Relaxed structures: Li2HN

In Li2HN, every Li atom was replaced by K, Cu, Ag or Hg. Each began in the structure of Li2HN, and the atoms and the lattice relaxed within its symmetry.

Li2HN (R3m), unstable to distortion according to a learned potential, relaxed in r2SCAN+rVV10:
{"group": "R3m", "cell": {"a": 3.553, "c": 8.942}, "sites": [["H", "3a", 0, 0, 0.0889], ["Li", "3a", 0, 0, 0.2827], ["Li", "3a", 0, 0, 0.7466], ["N", "3a", 0, 0, 0.9747]]}

K2HN (R3m), unstable to distortion according to a learned potential, relaxed in r2SCAN:
{"group": "R3m", "cell": {"a": 4.873, "c": 11.976}, "sites": [["H", "3a", 0, 0, 0.0717], ["K", "3a", 0, 0, 0.2739], ["K", "3a", 0, 0, 0.7621], ["N", "3a", 0, 0, 0.9853]]}

K2HN (R3m), unstable to distortion according to a learned potential, relaxed in r2SCAN+rVV10:
{"group": "R3m", "cell": {"a": 4.836, "c": 11.901}, "sites": [["H", "3a", 0, 0, 0.0725], ["K", "3a", 0, 0, 0.2735], ["K", "3a", 0, 0, 0.7615], ["N", "3a", 0, 0, 0.9855]]}

Cu2HN (R3m), unstable to distortion according to a learned potential, relaxed in r2SCAN+rVV10:
{"group": "R3m", "cell": {"a": 3.583, "c": 10.191}, "sites": [["Cu", "3a", 0, 0, 0.2863], ["Cu", "3a", 0, 0, 0.7775], ["H", "3a", 0, 0, 0.066], ["N", "3a", 0, 0, 0.9632]]}

Ag2HN (R3m), unstable to distortion according to a learned potential, relaxed in r2SCAN+rVV10:
{"group": "R3m", "cell": {"a": 4.058, "c": 10.922}, "sites": [["Ag", "3a", 0, 0, 0.2871], ["Ag", "3a", 0, 0, 0.7697], ["H", "3a", 0, 0, 0.0654], ["N", "3a", 0, 0, 0.9709]]}
